Relaxed structures: Mn2FePtZn4

A uniaxial stress strained Mn2FePtZn4 along [100]. Positive strain is tensile. Indices refer to the conventional cell of the ordered crystal (Pmmm). The atoms and the rest of the lattice relaxed, so that the only stress is the imposed one.

Mn2FePtZn4 (Pmmm), spin-polarized, relaxed in r2SCAN (VASP):
{"group": "Pmmm", "cell": {"a": 2.778, "b": 5.389, "c": 7.369}, "sites": [["Fe", "1d", 0.5, 0, 0.5], ["Mn", "1f", 0.5, 0.5, 0], ["Mn", "1h", 0.5, 0.5, 0.5], ["Pt", "1b", 0.5, 0, 0], ["Zn", "4u", 0, 0.2466, 0.2538]]}

Mn2FePtZn4 (Pmmm), -1% uniaxial strain along [100], spin-polarized, relaxed in PBEsol (VASP):
{"group": "Pmmm", "cell": {"a": 2.677, "b": 5.297, "c": 7.35}, "sites": [["Fe", "1d", 0.5, 0, 0.5], ["Mn", "1f", 0.5, 0.5, 0], ["Mn", "1h", 0.5, 0.5, 0.5], ["Pt", "1b", 0.5, 0, 0], ["Zn", "4u", 0, 0.2491, 0.2575]]}

Mn2FePtZn4 (Pmmm), +1% uniaxial strain along [100], spin-polarized, relaxed in PBEsol (VASP):
{"group": "Pmmm", "cell": {"a": 2.731, "b": 5.328, "c": 7.209}, "sites": [["Fe", "1d", 0.5, 0, 0.5], ["Mn", "1f", 0.5, 0.5, 0], ["Mn", "1h", 0.5, 0.5, 0.5], ["Pt", "1b", 0.5, 0, 0], ["Zn", "4u", 0, 0.2494, 0.2574]]}

Mn2FePtZn4 (Pmmm), +2% uniaxial strain along [100], spin-polarized, relaxed in PBEsol (VASP):
{"group": "Pmmm", "cell": {"a": 2.758, "b": 5.346, "c": 7.13}, "sites": [["Fe", "1d", 0.5, 0, 0.5], ["Mn", "1f", 0.5, 0.5, 0], ["Mn", "1h", 0.5, 0.5, 0.5], ["Pt", "1b", 0.5, 0, 0], ["Zn", "4u", 0, 0.2496, 0.2574]]}

Mn2FePtZn4 (Pmmm), +2% uniaxial strain along [100], spin-polarized, relaxed in r2SCAN (VASP):
{"group": "Pmmm", "cell": {"a": 2.837, "b": 5.395, "c": 7.268}, "sites": [["Fe", "1d", 0.5, 0, 0.5], ["Mn", "1f", 0.5, 0.5, 0], ["Mn", "1h", 0.5, 0.5, 0.5], ["Pt", "1b", 0.5, 0, 0], ["Zn", "4u", 0, 0.2465, 0.2536]]}

Mn2FePtZn4 (Pmmm), +2% uniaxial strain along [100], other dimensions held, spin-polarized, relaxed in PBEsol (VASP):
{"group": "Pmmm", "cell": {"a": 2.758, "b": 5.309, "c": 7.288}, "sites": [["Fe", "1d", 0.5, 0, 0.5], ["Mn", "1f", 0.5, 0.5, 0], ["Mn", "1h", 0.5, 0.5, 0.5], ["Pt", "1b", 0.5, 0, 0], ["Zn", "4u", 0, 0.249, 0.2571]]}
